Relaxed structures: PdAu3

A uniaxial stress strained PdAu3 along [001]. Positive strain is tensile. The atoms and the rest of the lattice relaxed, so that the only stress is the imposed one.

PdAu3 (Pm-3m), -3% uniaxial strain along [001], relaxed in PBEsol (VASP):
{"group": "P4/mmm", "cell": {"a": 4.085, "c": 3.907}, "sites": [["Au", "1c", 0.5, 0.5, 0], ["Au", "2e", 0, 0.5, 0.5], ["Pd", "1a", 0, 0, 0]]}

PdAu3 (Pm-3m), -1.5% uniaxial strain along [001], relaxed in PBEsol (VASP):
{"group": "P4/mmm", "cell": {"a": 4.056, "c": 3.968}, "sites": [["Au", "1c", 0.5, 0.5, 0], ["Au", "2e", 0, 0.5, 0.5], ["Pd", "1a", 0, 0, 0]]}

PdAu3 (Pm-3m), +1.5% uniaxial strain along [001], relaxed in PBEsol (VASP):
{"group": "P4/mmm", "cell": {"a": 4.001, "c": 4.089}, "sites": [["Au", "1c", 0.5, 0.5, 0], ["Au", "2e", 0, 0.5, 0.5], ["Pd", "1a", 0, 0, 0]]}

PdAu3 (Pm-3m), +3% uniaxial strain along [001], relaxed in PBEsol (VASP):
{"group": "P4/mmm", "cell": {"a": 3.976, "c": 4.149}, "sites": [["Au", "1c", 0.5, 0.5, 0], ["Au", "2e", 0, 0.5, 0.5], ["Pd", "1a", 0, 0, 0]]}

PdAu3 (Pm-3m), +3% uniaxial strain along [001], other dimensions held, relaxed in PBEsol (VASP):
{"group": "P4/mmm", "cell": {"a": 4.028, "c": 4.149}, "sites": [["Au", "1c", 0.5, 0.5, 0], ["Au", "2e", 0, 0.5, 0.5], ["Pd", "1a", 0, 0, 0]]}
